Crystal record: AgAuO2 (P-3m1)

The starting structure is that of ScAgSe2 (P-3m1), with Se replaced by O and Sc replaced by Au.

Structure relaxed by PBEsol in the program VASP. Relaxed separately: the machine-learned potential MACE-MPA-0.

Computing times, on virtual CPUs of a shared server
Method | k-points | One run
PBEsol (VASP) | 13×13×7 | not given
r2SCAN (Quantum ESPRESSO) | 13×13×7 | 9.1 min on 6 CPUs
MACE-MPA-0 | n/a | under 1 s on 1 CPU
One run is the wall time to compute the 4-atom cell from scratch, at fixed geometry with those k-points, plus any analysis of its bands, orbitals and charges, which differs between methods.

A machine-learned potential finds that this structure, once disturbed, distorts and gains at least 347 meV per atom. The density of states is a broadened average over interpolated bands, and can be 20% or more from the value at the Fermi level itself. The Fermi velocity is from interpolated bands, which at times puts it 10 to 20% too low.

Method | Formation energy (eV/atom) | Volume per atom (Å³) | Density of states at E_F (states/eV per atom) | Mean Fermi velocity (10⁵ m/s)
PBEsol | 0.186 | 13.37 | 0.59 | 2.7
MACE-MPA-0 | 0.041 | 13.80 | n/a | n/a

It has no band gap in PBEsol, and the states at the Fermi level are mainly O p and Au d.

At 0 K, MACE-MPA-0 finds it unstable, with imaginary vibration at the zone centre (down to 193i cm⁻¹). In PBEsol it is unstable against its elements.

The crystal is trigonal (P-3m1). Its primitive cell in extended XYZ format, in Å:
4
Lattice="3.3117 0 0 -1.6559 2.868 0 0 0 5.6326" pbc="T T T"
O 0 1.912 1.069
O 1.656 0.956 4.563
Ag 0 0 2.816
Au 0 0 0